Crystal record: C12H16Cl2AuN4O2 (P-1)

C12H16Cl2AuN4O2 was modelled from C12H16Cl2CuN4O2 (P-1) by replacing Cu by Au.

How was it computed?
The DFT code relaxed the cell in r2SCAN+D3(BJ), with the DFT code's soft PAW datasets, plane waves to 500 eV, Gaussian smearing of 0.1 eV.

Computing times, on virtual CPUs of a shared AMD EPYC server
Method | k-points | One run
r2SCAN+D3(BJ) | 8×4×3 | 3.1 min on 1 CPU
r2SCAN | 8×4×3 | 83 s on 2 CPUs
HSE06+D3(BJ) | 8×4×3 | 78 s on 8 CPUs
One run is the wall time to compute the 37-atom cell from scratch, at fixed geometry with those k-points, plus any analysis of its bands, orbitals and charges, which differs between methods.

The formation energy's elemental references include diamond-cubic C. The density of states is a broadened average over interpolated bands, and can be 20% or more from the value at the Fermi level itself. A review of the runs doubts the band gap, density of states and formation energy from r2SCAN+D3(BJ), r2SCAN and HSE06+D3(BJ), as a missing or small moment may come from starting with too little spin, or none.

What does the calculation predict?
Method | Formation energy (eV/atom) | Volume per atom (Å³) | Density of states within 0.4 eV of E_F (states/eV per atom)
r2SCAN+D3(BJ) | −0.197 | 9.99 | 0.07

It has no band gap in r2SCAN+D3(BJ), and the states at the Fermi level are mainly Au d and Cl p. It has none in HSE06+D3(BJ) either.

Where are the atoms?
The crystal is triclinic, P-1 (No. 2), with a = 3.798 Å, b = 7.918 Å, c = 12.437 Å, α = 88.0°, β = 83.3°, γ = 84.5°. Its sites are H 2i (0.651, 0.013, 0.2291), 2i (0.430, 0.424, 0.2042), 2i (0.416, 0.369, 0.4898), 2i (0.031, 0.613, 0.4497), 2i (0.305, 0.119, 0.3870), 2i (0.001, 0.294, 0.3595), 2i (0.863, 0.128, 0.4490), 2i (0.361, 0.631, 0.0483); C 2i (0.404, 0.118, 0.7749), 2i (0.368, 0.235, 0.6887), 2i (0.479, 0.555, 0.2110), 2i (0.186, 0.299, 0.5146), 2i (0.082, 0.204, 0.4223), 2i (0.440, 0.667, 0.1243); N 2i (0.576, 0.603, 0.3046), 2i (0.503, 0.830, 0.1333); O 2i (0.272, 0.175, 0.5987); Cl 2i (0.077, 0.212, 0.1080); Au 1d (1/2, 0, 0).